Relaxed structures: AgCu7O4

One point defect at a time was put into AgCu7O4: Cu vacancy (site 4 of 4); Ag-on-Cu antisite (site 4 of 4). The perfect cell has 36 atoms. Its lattice was held, and the atoms relaxed.

AgCu7O4 (C2/m), relaxed in PBEsol (VASP):
{"group": "C2/m", "cell": {"a": 6.352, "b": 5.754, "c": 8.742, "beta": 99.28}, "sites": [["Ag", "2c", 0, 0, 0.5], ["Cu", "2a", 0, 0, 0], ["Cu", "2b", 0, 0.5, 0], ["Cu", "2d", 0, 0.5, 0.5], ["Cu", "8j", 0.2311, 0.2508, 0.7624], ["O", "4i", 0.2263, 0, 0.8909], ["O", "4i", 0.248, 0.5, 0.6359]]}

A neutral Cu vacancy (site 4 of 4) in AgCu7O4 (C2/m), 36-atom cell, relaxed in PBEsol (VASP):
{"group": "C2/m", "cell": {"a": 6.352, "b": 17.263, "c": 8.742, "beta": 99.28}, "sites": [["Ag", "2c", 0, 0, 0.5], ["Ag", "4h", 0, 0.3348, 0.5], ["Cu", "2a", 0, 0, 0], ["Cu", "2b", 0, 0.5, 0], ["Cu", "4g", 0, 0.1639, 0], ["Cu", "4g", 0, 0.336, 0], ["Cu", "4h", 0, 0.1679, 0.5], ["Cu", "8j", 0.2269, 0.0852, 0.7645], ["Cu", "8j", 0.2332, 0.2524, 0.7623], ["Cu", "8j", 0.2388, 0.4203, 0.7526], ["O", "4i", 0.227, 0, 0.8906], ["O", "4i", 0.2403, 0.5, 0.6193], ["O", "8j", 0.2265, 0.3376, 0.8875], ["O", "8j", 0.2486, 0.168, 0.6378]]}

A neutral Ag-on-Cu antisite (site 4 of 4) in AgCu7O4 (C2/m), 36-atom cell, relaxed in PBEsol (VASP):
{"group": "C2/m", "cell": {"a": 6.352, "b": 17.263, "c": 8.742, "beta": 99.28}, "sites": [["Ag", "2c", 0, 0, 0.5], ["Ag", "2d", 0, 0.5, 0.5], ["Ag", "4h", 0, 0.33, 0.5], ["Cu", "2a", 0, 0, 0], ["Cu", "2b", 0, 0.5, 0], ["Cu", "4g", 0, 0.1688, 0], ["Cu", "4g", 0, 0.3326, 0], ["Cu", "4h", 0, 0.1655, 0.5], ["Cu", "8j", 0.2307, 0.2476, 0.7617], ["Cu", "8j", 0.2351, 0.0829, 0.7622], ["Cu", "8j", 0.2436, 0.4148, 0.7698], ["O", "4i", 0.2221, 0, 0.3448], ["O", "4i", 0.2275, 0, 0.8919], ["O", "8j", 0.2259, 0.3302, 0.8919], ["O", "8j", 0.2495, 0.1654, 0.634]]}
